Computed properties of CAsO3 (R-3m)

This crystal was derived from CBiO3 (C2/m) by replacing Bi by As.

Method
The geometry is from HSE06+D3 (VASP, 520 eV cutoff) under symmetry constraints. Single-point runs followed with MS-B86bl (VASP). Values from r2SCAN+D3(BJ) (our DFT code) follow a separate relaxation.

Computing times, on virtual CPUs of a shared Intel Xeon server
Method | k-points | One run
HSE06+D3 (VASP) | 3×3×3 | not given
r2SCAN+D3(BJ) (our DFT code) | 6×6×6 | 53 s on 1 CPU
MS-B86bl (VASP) | 6×6×6 | not given
r2SCAN+D3(BJ)-ATM (our DFT code) | 6×6×6 | 21 s on 1 CPU
One run is the wall time to compute the 10-atom cell from scratch, at fixed geometry with those k-points, plus any analysis of its bands, orbitals and charges, which differs between methods. Semilocal runs correct the energies, forces and stresses of HSE06+D3 (VASP) for a coarse k-mesh, and a single run's time leaves them out.

A machine-learned potential finds that this structure, once disturbed, distorts and gains at least 148 meV per atom. The formation energy's elemental references include diamond-cubic C. HSE06+D3 (VASP): In tests on layered crystals, this functional mostly had a layer's own lattice within 1%, but put the layers 2 to 3% too far apart. MS-B86bl is a meta-GGA “made simple”, meant for molecules on metals. MS-B86bl typically makes a semiconductor's gap 0.8 eV too narrow. The HSE06+D3 k-mesh is coarse, which can put its gap about 0.05 eV off.

Structure
The crystal is trigonal (R-3m). Its primitive cell in POSCAR format:
CAsO3
1.0
4.0901 -2.37 -0.3482
4.0901 2.37 -0.3482
-2.2251 0 6.1254
C O As
2 6 2
Direct
0.4116 0.4116 0.2347
0.5884 0.5884 0.7653
0.4337 0.4337 0.7654
0.5663 0.5663 0.2346
0.898 0.4337 0.7654
0.102 0.5663 0.2346
0.5663 0.102 0.2346
0.4337 0.898 0.7654
0.0746 0.0746 0.2238
0.9254 0.9254 0.7762

Properties
Property | Method and value
Band gap (eV) | HSE06+D3 gives 2.33, r2SCAN+D3(BJ) gives 1.59, MS-B86bl gives 1.56
Formation energy (eV/atom) | r2SCAN+D3(BJ) gives −0.940
Volume per atom (Å³) | HSE06+D3 gives 11.51, r2SCAN+D3(BJ) gives 11.29
Harmonic-mean electron mass (m_e) | r2SCAN+D3(BJ) gives 0.313, MS-B86bl gives 0.305

In HSE06+D3 the gap is direct. LDA in the program VASP disagrees on the formation energy, giving −1.197 eV/atom.

Stability
At 0 K, HSE06+D3 finds it unstable, with imaginary vibration at the zone centre (down to 304i cm⁻¹).